Relaxed structures: ZnIn2S4

Biaxial strain was applied to ZnIn2S4 in the (0001) plane. Positive strain is tensile. The atoms and the rest of the lattice relaxed, so that the only stress is the imposed one.

ZnIn2S4 (R3m), relaxed in HSE06+D3 (VASP):
{"group": "R3m", "cell": {"a": 3.88, "c": 36.815}, "sites": [["In", "3a", 0, 0, 0.2339], ["In", "3a", 0, 0, 0.4596], ["S", "3a", 0, 0, 0.0982], ["S", "3a", 0, 0, 0.352], ["S", "3a", 0, 0, 0.5256], ["S", "3a", 0, 0, 0.9337], ["Zn", "3a", 0, 0, 0.005]]}

ZnIn2S4 (R3m), relaxed in optB88-vdW+U (VASP):
{"group": "R3m", "cell": {"a": 3.906, "c": 37.015}, "sites": [["In", "3a", 0, 0, 0.5409], ["In", "3a", 0, 0, 0.7658], ["S", "3a", 0, 0, 0.0647], ["S", "3a", 0, 0, 0.4742], ["S", "3a", 0, 0, 0.6478], ["S", "3a", 0, 0, 0.9038], ["Zn", "3a", 0, 0, 0.9949]]}

ZnIn2S4 (R3m), relaxed in r2SCAN+D3(BJ)-ATM (our DFT code):
{"group": "R3m", "cell": {"a": 3.878, "c": 36.754}, "sites": [["In", "3a", 0, 0, 0.2341], ["In", "3a", 0, 0, 0.4593], ["S", "3a", 0, 0, 0.0973], ["S", "3a", 0, 0, 0.3519], ["S", "3a", 0, 0, 0.5257], ["S", "3a", 0, 0, 0.9347], ["Zn", "3a", 0, 0, 0.0049]]}

ZnIn2S4 (R3m), relaxed in LDA (SIESTA):
{"group": "R3m", "cell": {"a": 3.838, "c": 35.643}, "sites": [["In", "3a", 0, 0, 0.5426], ["In", "3a", 0, 0, 0.7655], ["S", "3a", 0, 0, 0.0631], ["S", "3a", 0, 0, 0.4738], ["S", "3a", 0, 0, 0.6455], ["S", "3a", 0, 0, 0.9065], ["Zn", "3a", 0, 0, 0.995]]}

ZnIn2S4 (R3m), +0.5% biaxial strain in the (0001) plane, relaxed in HSE06+D3 (VASP):
{"group": "R3m", "cell": {"a": 3.897, "c": 36.683}, "sites": [["In", "3a", 0, 0, 0.5406], ["In", "3a", 0, 0, 0.766], ["S", "3a", 0, 0, 0.0663], ["S", "3a", 0, 0, 0.4743], ["S", "3a", 0, 0, 0.6481], ["S", "3a", 0, 0, 0.9017], ["Zn", "3a", 0, 0, 0.9949]]}

ZnIn2S4 (R3m), +0.5% biaxial strain in the (0001) plane, relaxed in rVV10 (our DFT code):
{"group": "R3m", "cell": {"a": 3.958, "c": 37.04}, "sites": [["In", "3a", 0, 0, 0.5414], ["In", "3a", 0, 0, 0.7659], ["S", "3a", 0, 0, 0.065], ["S", "3a", 0, 0, 0.4743], ["S", "3a", 0, 0, 0.6472], ["S", "3a", 0, 0, 0.9035], ["Zn", "3a", 0, 0, 0.9946]]}

ZnIn2S4 (R3m), +0.5% biaxial strain in the (0001) plane, relaxed in r2SCAN+D3(BJ) (our DFT code):
{"group": "R3m", "cell": {"a": 3.893, "c": 36.478}, "sites": [["In", "3a", 0, 0, 0.2342], ["In", "3a", 0, 0, 0.4588], ["S", "3a", 0, 0, 0.0971], ["S", "3a", 0, 0, 0.3521], ["S", "3a", 0, 0, 0.5257], ["S", "3a", 0, 0, 0.9348], ["Zn", "3a", 0, 0, 0.0052]]}

ZnIn2S4 (R3m), +0.5% biaxial strain in the (0001) plane, relaxed in optB88-vdW+U (VASP):
{"group": "R3m", "cell": {"a": 3.926, "c": 36.851}, "sites": [["In", "3a", 0, 0, 0.5412], ["In", "3a", 0, 0, 0.7657], ["S", "3a", 0, 0, 0.0647], ["S", "3a", 0, 0, 0.4742], ["S", "3a", 0, 0, 0.6478], ["S", "3a", 0, 0, 0.9037], ["Zn", "3a", 0, 0, 0.9947]]}

ZnIn2S4 (R3m), +0.5% biaxial strain in the (0001) plane, relaxed in r2SCAN+D3(BJ)-ATM (our DFT code):
{"group": "R3m", "cell": {"a": 3.897, "c": 36.588}, "sites": [["In", "3a", 0, 0, 0.541], ["In", "3a", 0, 0, 0.7658], ["S", "3a", 0, 0, 0.0654], ["S", "3a", 0, 0, 0.4742], ["S", "3a", 0, 0, 0.6481], ["S", "3a", 0, 0, 0.9026], ["Zn", "3a", 0, 0, 0.9949]]}

ZnIn2S4 (R3m), +1% biaxial strain in the (0001) plane, relaxed in HSE06+D3 (VASP):
{"group": "R3m", "cell": {"a": 3.917, "c": 36.451}, "sites": [["In", "3a", 0, 0, 0.234], ["In", "3a", 0, 0, 0.459], ["S", "3a", 0, 0, 0.0982], ["S", "3a", 0, 0, 0.352], ["S", "3a", 0, 0, 0.5257], ["S", "3a", 0, 0, 0.9337], ["Zn", "3a", 0, 0, 0.0054]]}

ZnIn2S4 (R3m), +1% biaxial strain in the (0001) plane, relaxed in rVV10 (our DFT code):
{"group": "R3m", "cell": {"a": 3.977, "c": 36.873}, "sites": [["In", "3a", 0, 0, 0.5416], ["In", "3a", 0, 0, 0.7659], ["S", "3a", 0, 0, 0.0651], ["S", "3a", 0, 0, 0.4743], ["S", "3a", 0, 0, 0.6472], ["S", "3a", 0, 0, 0.9035], ["Zn", "3a", 0, 0, 0.9944]]}

ZnIn2S4 (R3m), +1% biaxial strain in the (0001) plane, relaxed in r2SCAN+D3(BJ) (our DFT code):
{"group": "R3m", "cell": {"a": 3.913, "c": 36.307}, "sites": [["In", "3a", 0, 0, 0.2343], ["In", "3a", 0, 0, 0.4585], ["S", "3a", 0, 0, 0.0972], ["S", "3a", 0, 0, 0.3521], ["S", "3a", 0, 0, 0.5258], ["S", "3a", 0, 0, 0.9348], ["Zn", "3a", 0, 0, 0.0054]]}

ZnIn2S4 (R3m), +1% biaxial strain in the (0001) plane, relaxed in optB88-vdW+U (VASP):
{"group": "R3m", "cell": {"a": 3.945, "c": 36.682}, "sites": [["In", "3a", 0, 0, 0.2344], ["In", "3a", 0, 0, 0.4585], ["S", "3a", 0, 0, 0.0963], ["S", "3a", 0, 0, 0.3522], ["S", "3a", 0, 0, 0.5259], ["S", "3a", 0, 0, 0.9353], ["Zn", "3a", 0, 0, 0.0055]]}

ZnIn2S4 (R3m), +1% biaxial strain in the (0001) plane, relaxed in r2SCAN+D3(BJ)-ATM (our DFT code):
{"group": "R3m", "cell": {"a": 3.916, "c": 36.413}, "sites": [["In", "3a", 0, 0, 0.2342], ["In", "3a", 0, 0, 0.4587], ["S", "3a", 0, 0, 0.0974], ["S", "3a", 0, 0, 0.3519], ["S", "3a", 0, 0, 0.5258], ["S", "3a", 0, 0, 0.9346], ["Zn", "3a", 0, 0, 0.0053]]}

ZnIn2S4 (R3m), +1.5% biaxial strain in the (0001) plane, relaxed in HSE06+D3 (VASP):
{"group": "R3m", "cell": {"a": 3.936, "c": 36.311}, "sites": [["In", "3a", 0, 0, 0.2341], ["In", "3a", 0, 0, 0.4588], ["S", "3a", 0, 0, 0.0983], ["S", "3a", 0, 0, 0.3519], ["S", "3a", 0, 0, 0.5258], ["S", "3a", 0, 0, 0.9336], ["Zn", "3a", 0, 0, 0.0055]]}

ZnIn2S4 (R3m), +1.5% biaxial strain in the (0001) plane, relaxed in rVV10 (our DFT code):
{"group": "R3m", "cell": {"a": 3.997, "c": 36.7}, "sites": [["In", "3a", 0, 0, 0.542], ["In", "3a", 0, 0, 0.7658], ["S", "3a", 0, 0, 0.0651], ["S", "3a", 0, 0, 0.4742], ["S", "3a", 0, 0, 0.6472], ["S", "3a", 0, 0, 0.9035], ["Zn", "3a", 0, 0, 0.9942]]}

ZnIn2S4 (R3m), +1.5% biaxial strain in the (0001) plane, relaxed in r2SCAN+D3(BJ) (our DFT code):
{"group": "R3m", "cell": {"a": 3.932, "c": 36.124}, "sites": [["In", "3a", 0, 0, 0.2343], ["In", "3a", 0, 0, 0.4582], ["S", "3a", 0, 0, 0.0972], ["S", "3a", 0, 0, 0.3522], ["S", "3a", 0, 0, 0.5258], ["S", "3a", 0, 0, 0.9348], ["Zn", "3a", 0, 0, 0.0056]]}

ZnIn2S4 (R3m), +1.5% biaxial strain in the (0001) plane, relaxed in optB88-vdW+U (VASP):
{"group": "R3m", "cell": {"a": 3.965, "c": 36.51}, "sites": [["In", "3a", 0, 0, 0.2344], ["In", "3a", 0, 0, 0.4582], ["S", "3a", 0, 0, 0.0963], ["S", "3a", 0, 0, 0.3522], ["S", "3a", 0, 0, 0.526], ["S", "3a", 0, 0, 0.9353], ["Zn", "3a", 0, 0, 0.0056]]}

ZnIn2S4 (R3m), +1.5% biaxial strain in the (0001) plane, relaxed in r2SCAN+D3(BJ)-ATM (our DFT code):
{"group": "R3m", "cell": {"a": 3.936, "c": 36.232}, "sites": [["In", "3a", 0, 0, 0.5416], ["In", "3a", 0, 0, 0.7657], ["S", "3a", 0, 0, 0.0654], ["S", "3a", 0, 0, 0.4741], ["S", "3a", 0, 0, 0.648], ["S", "3a", 0, 0, 0.9026], ["Zn", "3a", 0, 0, 0.9945]]}

ZnIn2S4 (R3m), +1.5% biaxial strain in the (0001) plane, relaxed in LDA (SIESTA):
{"group": "R3m", "cell": {"a": 3.896, "c": 35.105}, "sites": [["In", "3a", 0, 0, 0.5436], ["In", "3a", 0, 0, 0.7654], ["S", "3a", 0, 0, 0.0632], ["S", "3a", 0, 0, 0.4737], ["S", "3a", 0, 0, 0.6456], ["S", "3a", 0, 0, 0.9064], ["Zn", "3a", 0, 0, 0.9941]]}

ZnIn2S4 (R3m), +1.5% biaxial strain in the (0001) plane, other dimensions held, relaxed in HSE06+D3 (VASP):
{"group": "R3m", "cell": {"a": 3.936, "c": 36.742}, "sites": [["In", "3a", 0, 0, 0.2339], ["In", "3a", 0, 0, 0.4596], ["S", "3a", 0, 0, 0.0991], ["S", "3a", 0, 0, 0.3511], ["S", "3a", 0, 0, 0.5258], ["S", "3a", 0, 0, 0.9331], ["Zn", "3a", 0, 0, 0.0052]]}

ZnIn2S4 (R3m), +1.5% biaxial strain in the (0001) plane, other dimensions held, relaxed in rVV10 (our DFT code):
{"group": "R3m", "cell": {"a": 3.997, "c": 37.2}, "sites": [["In", "3a", 0, 0, 0.5411], ["In", "3a", 0, 0, 0.766], ["S", "3a", 0, 0, 0.0656], ["S", "3a", 0, 0, 0.4742], ["S", "3a", 0, 0, 0.6479], ["S", "3a", 0, 0, 0.9027], ["Zn", "3a", 0, 0, 0.9946]]}

ZnIn2S4 (R3m), +1.5% biaxial strain in the (0001) plane, other dimensions held, relaxed in r2SCAN+D3(BJ) (our DFT code):
{"group": "R3m", "cell": {"a": 3.932, "c": 36.641}, "sites": [["In", "3a", 0, 0, 0.2342], ["In", "3a", 0, 0, 0.4592], ["S", "3a", 0, 0, 0.0981], ["S", "3a", 0, 0, 0.3513], ["S", "3a", 0, 0, 0.5259], ["S", "3a", 0, 0, 0.9342], ["Zn", "3a", 0, 0, 0.0052]]}

ZnIn2S4 (R3m), +1.5% biaxial strain in the (0001) plane, other dimensions held, relaxed in optB88-vdW+U (VASP):
{"group": "R3m", "cell": {"a": 3.965, "c": 37.026}, "sites": [["In", "3a", 0, 0, 0.2343], ["In", "3a", 0, 0, 0.4591], ["S", "3a", 0, 0, 0.0972], ["S", "3a", 0, 0, 0.3515], ["S", "3a", 0, 0, 0.526], ["S", "3a", 0, 0, 0.9347], ["Zn", "3a", 0, 0, 0.0052]]}

ZnIn2S4 (R3m), +1.5% biaxial strain in the (0001) plane, other dimensions held, relaxed in r2SCAN+D3(BJ)-ATM (our DFT code):
{"group": "R3m", "cell": {"a": 3.936, "c": 36.762}, "sites": [["In", "3a", 0, 0, 0.5406], ["In", "3a", 0, 0, 0.7659], ["S", "3a", 0, 0, 0.066], ["S", "3a", 0, 0, 0.4741], ["S", "3a", 0, 0, 0.6489], ["S", "3a", 0, 0, 0.9016], ["Zn", "3a", 0, 0, 0.9949]]}
